Tetragonal In3GaAl2As6 from first principles

In3GaAl2As6 was derived from In3GaAl2Sb6 (P-4m2; itself made from InAlSb2 by substitution) by replacing Sb by As.

We optimised the atoms and lattice with plane-wave PBE in our DFT code, keeping the symmetry. We then ran the hybrid HSE06 (VASP) on the result. For comparison we relaxed it with the machine-learned potential MACE-MPA-0+D3(BJ).

Computing times, on virtual CPUs of a shared Intel Xeon (Granite Rapids) server
Method | k-points | One run
PBE (our DFT code) | 7×7×2 | 2.5 min on 1 CPU
r2SCAN (our DFT code) | 7×7×2 | 78 s on 1 CPU
HSE06 (VASP) | 4×4×1 | not given
MACE-MPA-0+D3(BJ) | n/a | under 1 s on 1 CPU
One run is the wall time to compute the 12-atom cell from scratch, at fixed geometry with those k-points, plus any analysis of its bands, orbitals and charges, which differs between methods.

The hardness isn't simulated, but is estimated as 0.151 times the shear modulus, by Teter's empirical rule. In tests on known covalent crystals, that was typically within 20% of the measured hardness, and at times 50% off. It leaves out the hardening of real samples by alloying, dopants and other defects.

data_In3GaAl2As6
_symmetry_space_group_name_H-M 'P-4m2'
_symmetry_Int_Tables_number 115
_cell_length_a 4.206
_cell_length_b 4.206
_cell_length_c 17.9
_cell_angle_alpha 90
_cell_angle_beta 90
_cell_angle_gamma 90
loop_
_atom_site_label
_atom_site_fract_x
_atom_site_fract_y
_atom_site_fract_z
Al1 0 0 0.1663
Ga1 0 0 0.5
In1 0.5 0.5 0
In2 0.5 0.5 0.3326
As1 0 0.5 0.0904
As2 0.5 0 0.2421
As3 0 0.5 0.4228

Property | PBE | HSE06 | MACE-MPA-0+D3(BJ)
Band gap (eV) | 0.19 | 0.96 | n/a
Formation energy (eV/atom) | −0.325 | n/a | −0.266
Volume per atom (Å³) | 26.38 | n/a | 25.61
Bulk modulus (GPa) | 56 | n/a | 66
Vickers hardness estimate (GPa) | 4.8 | n/a | 3.8

The PBE gap is so narrow that the bands may be crossed or inverted. r2SCAN in our DFT code disagrees on the formation energy, giving −0.466 eV/atom.

At 0 K, PBE finds no imaginary vibration at the zone centre.